Relaxed structures: SrGa4

The amount of Cd in SrGa4 was varied, by putting it in place of one Ga atom (4-fold site) in cells of 45, 25 and 10 atoms. In each cell the atoms and the lattice relaxed.

Cd substituting for Ga (4-fold site) in SrGa4 (I4/mmm), 2.78% Cd, relaxed in PBEsol (VASP):
{"group": "I-4m2", "cell": {"a": 13.257, "c": 10.614}, "sites": [["Cd", "2b", 0, 0, 0.5], ["Ga", "2a", 0, 0, 0], ["Ga", "4f", 0, 0.5, 0.1322], ["Ga", "8g", 0.1649, 0.1649, 0.5], ["Ga", "8g", 0.1679, 0.1679, 0], ["Ga", "8i", 0, 0.1676, 0.1292], ["Ga", "8i", 0, 0.1713, 0.3629], ["Ga", "8i", 0, 0.3332, 0.5001], ["Ga", "8i", 0, 0.3347, 0.9988], ["Ga", "16j", 0.166, 0.3322, 0.6322], ["Sr", "2d", 0, 0.5, 0.75], ["Sr", "8h", 0.1665, 0.3335, 0.25], ["Sr", "8i", 0, 0.1673, 0.7538]]}

Cd substituting for Ga (4-fold site) in SrGa4 (I4/mmm), 5% Cd, relaxed in PBEsol (VASP):
{"group": "I-4", "cell": {"a": 9.844, "c": 10.709}, "sites": [["Cd", "2b", 0, 0, 0.5], ["Ga", "2a", 0, 0, 0], ["Ga", "4f", 0, 0.5, 0.133], ["Ga", "8g", 0.0969, 0.2964, 0.4987], ["Ga", "8g", 0.1006, 0.302, 0.9997], ["Ga", "8g", 0.1025, 0.7967, 0.8709], ["Ga", "8g", 0.1027, 0.7954, 0.6384], ["Sr", "2d", 0, 0.5, 0.75], ["Sr", "8g", 0.0988, 0.8005, 0.2462]]}

Cd substituting for Ga (4-fold site) in SrGa4 (I4/mmm), 12.5% Cd, relaxed in PBEsol (VASP) (doubtful):
10
Lattice="-2.1999 -2.1999 -5.4358 2.1999 2.1999 -5.4358 4.4008 -4.4008 0" pbc="T T T"
Ga 2.146 -2.188 -9.624
Ga 0.012 -0.055 -6.683
Sr 2.205 -2.205 -5.436
Ga 0.055 -0.012 -4.188
Cd 2.201 -4.401 -2.718
Ga 0 -2.2 -2.718
Ga 4.401 -2.201 -2.718
Ga 2.2 0 -2.718
Ga 2.188 -2.146 -1.248
Sr 4.397 -4.397 0

Cd substituting for Ga (4-fold site) in SrGa4 (I4/mmm), 12.5% Cd, relaxed in PBE (GPAW):
10
Lattice="-2.2557 -2.2557 -5.5432 2.2557 2.2557 -5.5432 4.5151 -4.5151 0" pbc="T T T"
Ga 2.208 -2.246 -9.807
Ga 0.011 -0.05 -6.822
Sr 2.259 -2.259 -5.543
Ga 0.05 -0.011 -4.264
Cd 2.258 -4.514 -2.772
Ga 0.001 -2.257 -2.772
Ga 4.514 -2.258 -2.772
Ga 2.257 -0.001 -2.772
Ga 2.246 -2.208 -1.279
Sr 4.513 -4.513 0

Cd substituting for Ga (4-fold site) in SrGa4 (I4/mmm), 12.5% Cd, relaxed in r2SCAN (GPAW):
10
Lattice="-2.2187 -2.2187 -5.4857 2.2187 2.2187 -5.4857 4.441 -4.441 0" pbc="T T T"
Ga 2.17 -2.207 -9.709
Ga 0.014 -0.051 -6.748
Sr 2.222 -2.222 -5.486
Ga 0.051 -0.014 -4.223
Cd 2.221 -4.44 -2.743
Ga 0.001 -2.22 -2.743
Ga 4.44 -2.221 -2.743
Ga 2.22 -0.001 -2.743
Ga 2.207 -2.17 -1.263
Sr 4.439 -4.439 0
